Crystal record: Mo3NiC3 (Cmcm)

The starting structure is that of Mo3CoB3 (Cmcm), with Co replaced by Ni, and B replaced by C.

VASP relaxed the atoms and the lattice in PBE, with PBE PAW potentials (C, Ni_pv, Mo_pv), a 520 eV cutoff, Gaussian smearing of 0.1 eV and 10×10×3 k-points along the computed cell's own vectors. The spins are collinear and spin–orbit coupling is left out, so no moment has an orbital part. An atom's moment is the part within a sphere round it, so the atoms' moments needn't add up to the cell's.

Computing times, on virtual CPUs of a shared server
Method | k-points | Work | Runs | Total CPU time
PBE (VASP) | 10×10×3 | 1 cell of 14 atoms, relaxed | 7 | 6.7 h
A total includes any relaxation, mostly from another method's geometry, and further runs for band edges, spin states, other properties or references, whose cells and meshes can differ.

The atoms moved far, or the cell changed much in shape, as it relaxed. So its bonds may not be those of the starting structure. The PBE formation energy is against the pure elements, each relaxed by the same method, and has no fitted corrections. In a test on known compounds, such values lay typically 0.05 eV per atom from measured enthalpies, and over 0.18 in one case of ten.

The crystal is orthorhombic (Cmcm). Its 14-atom cell in fractional coordinates:
a, b, c = 5.082, 5.082, 10.411 Å; α, β, γ = 90°, 90°, 147.07°
C 0.1207 0.8793 0.3988
C 0.8793 0.1207 0.6012
C 0.1207 0.8793 0.1012
C 0.8793 0.1207 0.8988
C 0.3374 0.6626 0.25
C 0.6626 0.3374 0.75
Ni 0.5 0.5 0.5
Ni 0.5 0.5 0
Mo 0.7989 0.2011 0.3888
Mo 0.2011 0.7989 0.6112
Mo 0.7989 0.2011 0.1112
Mo 0.2011 0.7989 0.8888
Mo 0.5472 0.4528 0.25
Mo 0.4528 0.5472 0.75

Spin moments in μB, in the same order of atoms:
PBE: 0.00 0.00 0.00 0.00 0.00 0.00 0.00 0.00 0.00 0.00 0.00 0.00 0.00 0.00

Property | Method and value
Net spin moment of the 14-atom cell | PBE gives 0.00 μB
Formation energy | PBE gives 0.200 eV/atom
Volume | PBE gives 10.44 Å³ per atom

In PBE the state given has no atom with a moment of 0.1 μB or more, and no gap or one of under 0.1 eV. Its spins started with sizes of 1.5 μB on Ni. The crystal was first relaxed from a start with parallel spins, and two other patterns of signs were then tried at that geometry. Both ended with much the same moments as the first. An order that wasn't tried may lie lower. The relaxation kept the symmetry of the atoms and their starting spins. Any distortions of under 0.02 Å were then averaged out.

As the formation energy is positive, the crystal is unstable against its elements in this method.